Relaxed structures: GeSiO4

Films of GeSiO4 with (010) faces were cut to different thicknesses. Each has the bulk's composition, and bare surfaces. Indices refer to the conventional cell of the ordered crystal (Pc). The in-plane lattice was held at the bulk's, and all atoms relaxed.

GeSiO4 (Pc), relaxed in PBEsol (Quantum ESPRESSO):
{"group": "Pc", "cell": {"a": 5.034, "b": 7.06, "c": 5.151, "beta": 90.53}, "sites": [["Ge", "2a", 0.9983, 0.1277, 0.4518], ["O", "2a", 0.3335, 0.1826, 0.5013], ["O", "2a", 0.4278, 0.4641, 0.8314], ["O", "2a", 0.8149, 0.326, 0.5417], ["O", "2a", 0.9261, 0.0802, 0.1244], ["Si", "2a", 0.4995, 0.3778, 0.5494]]}

The (010) surface of GeSiO4 (Pc), 7.1 Å film, relaxed in PBEsol (Quantum ESPRESSO):
12
Lattice="5.1519 0.0003 0 -0.0477 5.0335 0 0 0 18.9478" pbc="T T F"
O 0.564 4.56 6.377
Ge 1.933 0.046 7.177
O 2.608 1.652 7.275
O 2.902 4.132 8.254
Si 2.919 2.537 8.611
O 4.386 2.175 9.199
O 1.81 2.175 9.748
Si 0.343 2.537 10.337
O 0.326 4.132 10.694
O 0.032 1.652 11.673
Ge 4.509 0.046 11.771
O 3.14 4.56 12.57

The (010) surface of GeSiO4 (Pc), 14.1 Å film, relaxed in PBEsol (Quantum ESPRESSO):
24
Lattice="5.1519 0.0003 0 -0.0477 5.0335 0 0 0 26.0209" pbc="T T F"
O 0.529 4.548 6.333
Ge 1.888 0.021 7.155
O 2.561 1.626 7.284
O 2.841 4.106 8.242
Si 2.861 2.517 8.617
O 4.321 2.166 9.226
O 1.744 2.168 9.752
Si 0.281 2.533 10.346
O 0.23 4.125 10.705
O 0.035 1.702 11.726
Ge 4.955 0.013 12.108
O 3.227 4.678 12.447
O 0.651 4.678 13.574
Ge 2.379 0.013 13.913
O 2.611 1.702 14.295
O 2.806 4.125 15.316
Si 2.857 2.534 15.675
O 4.32 2.169 16.269
O 1.745 2.166 16.795
Si 0.285 2.517 17.404
O 0.265 4.105 17.779
O -0.015 1.626 18.737
Ge 4.464 0.021 18.866
O 3.105 4.548 19.688

The (010) surface of GeSiO4 (Pc), 21.2 Å film, relaxed in PBEsol (Quantum ESPRESSO):
36
Lattice="5.1519 0.0003 0 -0.0477 5.0335 0 0 0 33.0941" pbc="T T F"
O 0.519 4.543 6.318
Ge 1.875 0.016 7.146
O 2.545 1.621 7.281
O 2.822 4.1 8.238
Si 2.842 2.512 8.614
O 4.301 2.162 9.226
O 1.724 2.164 9.748
Si 0.262 2.528 10.345
O 0.213 4.119 10.706
O 0.017 1.696 11.726
Ge 4.938 0.007 12.11
O 3.209 4.671 12.448
O 0.633 4.674 13.576
Ge 2.363 0.002 13.916
O 2.602 1.688 14.306
O 2.785 4.112 15.317
Si 2.84 2.524 15.684
O 4.296 2.165 16.295
O 1.72 2.164 16.799
Si 0.264 2.524 17.41
O 0.209 4.111 17.777
O 0.026 1.688 18.788
Ge 4.939 0.002 19.178
O 3.209 4.674 19.518
O 0.633 4.671 20.646
Ge 2.362 0.007 20.984
O 2.593 1.696 21.369
O 2.789 4.119 22.388
Si 2.838 2.528 22.749
O 4.3 2.164 23.346
O 1.725 2.162 23.868
Si 0.266 2.512 24.48
O 0.246 4.1 24.856
O 5.121 1.621 25.813
Ge 4.451 0.016 25.948
O 3.095 4.543 26.776
